BaPt3Ga2 (P6/mmm)

This crystal was modelled from BaPt3Ge2 (P6/mmm) by replacing Ge by Ga.

r2SCAN: meta-GGA DFT (our DFT code), gave the structure
PBEsol: plane-wave DFT (our DFT code), relaxed for itself

Computing times, on virtual CPUs of a shared AMD EPYC server
Method | k-points | One run
r2SCAN (our DFT code) | 7×7×9 | 48 s on 1 CPU
PBEsol (our DFT code) | 7×7×9 | 30 s on 1 CPU
LAK (VASP) | 7×7×9 | not given
OFR2 (VASP) | 7×7×9 | not given
HSE06 (our DFT code) | 6×6×7 | 68 s on 4 CPUs
HSEsol (our DFT code) | 6×6×7 | 44 s on 4 CPUs
One run is the wall time to compute the 6-atom cell from scratch, at fixed geometry with those k-points, plus any analysis of its bands, orbitals and charges, which differs between methods.

The plasma energy is the unscreened one, from the bands' slopes on the Fermi surface, which was sampled on a fine grid of its own, and not on the k-mesh. It is not the plasmon's energy, which is shifted by transitions between bands. Among metals that have been measured, Drude fits to optical data mostly come within 10% of such values for simple and noble metals. They are up to about 40% lower for transition metals and their compounds, and lower still for strongly correlated ones. The mean over directions is a root mean square, and can be far from the value in any one direction: here the values in the basal plane and along c differ by a factor of up to 2.5. Spin-orbit coupling can matter with Pt: in tests on metals with 5d elements, it lowered the plasma energy by 5% typically and 17% at most. The product ρλ of resistivity and mean free path follows from the Fermi surface alone, which was sampled on a fine grid of its own, and not on the k-mesh. It assumes one mean free path λ for all electrons, and gives neither ρ nor λ by itself. The smaller it is, the less resistivity a thin film's or wire's surfaces add. As a guide to real films it is rough: among metals that have been measured, fits to resistivity against thickness match it for some, and are larger for most, at times tenfold. The mean over directions is a harmonic one, and can be far from the value in any one direction: here the values in the basal plane and along c differ by a factor of up to 4.2. Spin-orbit coupling can matter with Pt: in tests on W and Pt, it raised ρλ by 10 to 25%.

The crystal is hexagonal (P6/mmm). Its primitive cell in extended XYZ format, in Å:
6
Lattice="5.7602 0 0 -2.8801 4.9885 0 0 0 3.985" pbc="T T T"
Ga 0 3.326 0
Ga 2.88 1.663 0
Ba 0 0 0
Pt 2.88 0 1.993
Pt 1.44 2.494 1.993
Pt -1.44 2.494 1.993

At 0 K, PBEsol finds no imaginary vibration in a supercell of 96 atoms.

Property | r2SCAN | PBEsol
Formation energy (eV/atom) | −0.899 | −0.832
Volume per atom (Å³) | 19.08 | 18.66
Drude plasma energy (mean over directions), in eV | 5.45 | 5.40
Resistivity times mean free path, ρλ (mean over directions), in 10⁻¹⁶ Ω m² | 16.2 | 15.3

It has no band gap in r2SCAN. It has none in HSE06 or HSEsol either.